Relaxed structures: AuIn3

The outermost plane of In on both faces of a (100) film of AuIn3 was replaced by Cu, Ag or Sn. The film has 24 atoms in its cell. They relaxed, at the in-plane lattice that an earlier step gave it.

A (100) film of AuIn3, about 10 Å thick, relaxed in PBEsol:
24
Lattice="5.8774 0 0 0 9.1343 0 0 0 21.6643" pbc="T T F"
In 0 0.82 6.706
Au 2.939 1.36 6.651
In 1.483 5.889 6.801
In 4.394 5.889 6.801
In 1.459 3.2 8.228
In 4.418 3.2 8.228
In 2.939 8.359 8.336
Au 0 7.756 8.394
In 1.503 5.843 10.026
In 4.374 5.843 10.026
In 0 0.867 10.06
Au 2.939 1.483 10.051
In 1.435 3.292 11.638
In 4.442 3.292 11.638
Au 0 7.651 11.613
In 2.939 8.267 11.604
In 0 0.775 13.328
Au 2.939 1.378 13.27
In 1.48 5.934 13.436
In 4.398 5.934 13.436
In 1.456 3.245 14.863
In 4.422 3.245 14.863
Au 0 7.774 15.013
In 2.939 8.314 14.958

A (100) film of AuIn3, about 10 Å thick, relaxed in r2SCAN:
24
Lattice="5.8774 0 0 0 9.1343 0 0 0 21.6643" pbc="T T F"
Au 2.939 1.347 6.533
In 0 0.824 6.569
In 1.481 5.882 6.714
In 4.396 5.882 6.714
In 1.465 3.193 8.176
In 4.413 3.193 8.176
Au 0 7.778 8.301
In 2.939 8.366 8.29
In 0 0.863 10.029
Au 2.939 1.473 10.036
In 1.497 5.85 10.005
In 4.38 5.85 10.005
Au 0 7.662 11.629
In 2.939 8.271 11.635
In 1.441 3.285 11.659
In 4.436 3.285 11.659
In 0 0.768 13.374
Au 2.939 1.356 13.363
In 1.474 5.941 13.489
In 4.403 5.941 13.489
In 1.457 3.252 14.95
In 4.42 3.252 14.95
Au 0 7.787 15.131
In 2.939 8.31 15.095

A (100) film of AuIn3, about 10 Å thick, with Cu for the outermost In, relaxed in PBEsol (doubtful: the cells may differ in a second way, such as a distortion that only some of them made, so their differences needn't come from the stated change):
24
Lattice="5.8774 0 0 0 9.1343 0 0 0 21.3658" pbc="T T F"
Au 2.939 0.046 6.833
Cu 0 0.132 6.99
In 1.459 2.41 7.228
In 4.419 2.41 7.228
In 2.939 6.655 7.663
Au 0 6.972 8.168
Cu 1.267 4.712 8.434
Cu 4.61 4.712 8.434
Au 2.939 0.997 9.467
In 0 0.297 9.557
In 1.436 3.032 10.606
In 4.442 3.032 10.606
In 1.503 6.103 10.759
In 4.374 6.103 10.759
In 2.939 8.838 11.808
Au 0 8.137 11.899
Cu 1.671 4.423 12.932
Cu 4.206 4.423 12.932
Au 2.939 2.163 13.198
In 0 2.479 13.703
In 1.48 6.724 14.138
In 4.397 6.724 14.138
Cu 2.939 9.002 14.376
Au 0 9.089 14.533

A (100) film of AuIn3, about 10 Å thick, with Cu for the outermost In, relaxed in r2SCAN (doubtful: the cells may differ in a second way, such as a distortion that only some of them made, so their differences needn't come from the stated change):
24
Lattice="5.8774 0 0 0 9.1343 0 0 0 21.3658" pbc="T T F"
Au 2.939 0.042 6.783
Cu 0 0.154 6.952
In 1.462 2.428 7.148
In 4.415 2.428 7.148
In 2.939 6.627 7.55
Au 0 6.976 8.098
Cu 1.264 4.714 8.402
Cu 4.613 4.714 8.402
In 0 0.272 9.543
Au 2.939 1.022 9.454
In 1.432 3.038 10.617
In 4.446 3.038 10.617
In 1.507 6.096 10.749
In 4.37 6.096 10.749
In 2.939 8.862 11.823
Au 0 8.112 11.912
Cu 1.675 4.42 12.964
Cu 4.203 4.42 12.964
Au 2.939 2.158 13.268
In 0 2.508 13.815
In 1.476 6.706 14.218
In 4.401 6.706 14.218
Cu 2.939 8.98 14.414
Au 0 9.092 14.583

A (100) film of AuIn3, about 10 Å thick, with Ag for the outermost In, relaxed in PBEsol (doubtful: the cells may differ in a second way, such as a distortion that only some of them made, so their differences needn't come from the stated change):
24
Lattice="5.8774 0 0 0 9.1343 0 0 0 21.3658" pbc="T T F"
Au 2.939 0.101 6.238
Ag 0 8.993 6.564
In 1.463 2.242 7.138
In 4.414 2.242 7.138
In 2.939 7.227 7.984
Ag 1.514 4.726 8.25
Ag 4.363 4.726 8.25
Au 0 6.999 8.449
Au 2.939 0.7 9.359
In 0 0.376 9.485
In 1.465 2.963 10.494
In 4.412 2.963 10.494
In 1.474 6.172 10.871
In 4.404 6.172 10.871
In 2.939 8.758 11.881
Au 0 8.434 12.007
Au 2.939 2.136 12.917
Ag 1.424 4.409 13.116
Ag 4.453 4.409 13.116
In 0 1.908 13.382
In 1.475 6.892 14.228
In 4.402 6.892 14.228
Ag 2.939 0.141 14.802
Au 0 9.034 15.128

A (100) film of AuIn3, about 10 Å thick, with Ag for the outermost In, relaxed in r2SCAN (doubtful: the cells may differ in a second way, such as a distortion that only some of them made, so their differences needn't come from the stated change):
24
Lattice="5.8774 0 0 0 9.1343 0 0 0 21.3658" pbc="T T F"
Au 2.939 9.125 6.047
Ag 0 8.848 6.435
In 1.467 2.126 7.05
In 4.411 2.126 7.05
In 2.939 7.29 8.007
Ag 1.51 4.695 8.052
Ag 4.367 4.695 8.052
Au 0 6.966 8.475
Au 2.939 0.771 9.371
In 0 0.391 9.465
In 1.457 3.038 10.486
In 4.421 3.038 10.486
In 1.482 6.096 10.88
In 4.395 6.096 10.88
In 2.939 8.743 11.901
Au 0 8.363 11.995
Au 2.939 2.168 12.891
Ag 1.429 4.439 13.314
Ag 4.449 4.439 13.314
In 0 1.845 13.359
In 1.472 7.009 14.316
In 4.405 7.009 14.316
Ag 2.939 0.286 14.93
Au 0 0.009 15.319

A (100) film of AuIn3, about 10 Å thick, with Sn for the outermost In, relaxed in PBEsol:
24
Lattice="5.8774 0 0 0 9.1343 0 0 0 21.3658" pbc="T T F"
Sn 0 0.77 6.403
Au 2.939 1.357 6.412
Sn 1.456 5.724 6.523
Sn 4.422 5.724 6.523
In 1.445 3.117 8.03
In 4.432 3.117 8.03
Au 0 7.667 8.009
In 2.939 8.364 8.101
In 0 0.75 9.768
In 1.491 5.836 9.841
In 4.386 5.836 9.841
Au 2.939 1.483 9.907
In 1.447 3.298 11.524
In 4.43 3.298 11.524
Au 0 7.651 11.459
In 2.939 8.384 11.598
In 0 0.771 13.265
In 1.494 6.017 13.336
In 4.384 6.017 13.336
Au 2.939 1.468 13.357
Sn 1.483 3.411 14.843
Sn 4.395 3.411 14.843
Au 0 7.777 14.954
Sn 2.939 8.365 14.962

A (100) film of AuIn3, about 10 Å thick, with Sn for the outermost In, relaxed in r2SCAN:
24
Lattice="5.8774 0 0 0 9.1343 0 0 0 21.3658" pbc="T T F"
Sn 0 0.815 6.287
Au 2.939 1.371 6.298
Sn 1.453 5.716 6.442
Sn 4.425 5.716 6.442
Au 0 7.701 7.886
In 1.448 3.119 7.973
In 4.429 3.119 7.973
In 2.939 8.362 7.996
In 0 0.723 9.722
In 1.482 5.864 9.823
In 4.396 5.864 9.823
Au 2.939 1.454 9.862
In 1.457 3.27 11.543
In 4.421 3.27 11.543
Au 0 7.68 11.504
In 2.939 8.412 11.644
In 0 0.772 13.369
In 1.49 6.016 13.393
In 4.387 6.016 13.393
Au 2.939 1.433 13.48
Sn 1.486 3.418 14.924
Sn 4.391 3.418 14.924
Au 0 7.763 15.068
Sn 2.939 8.319 15.078
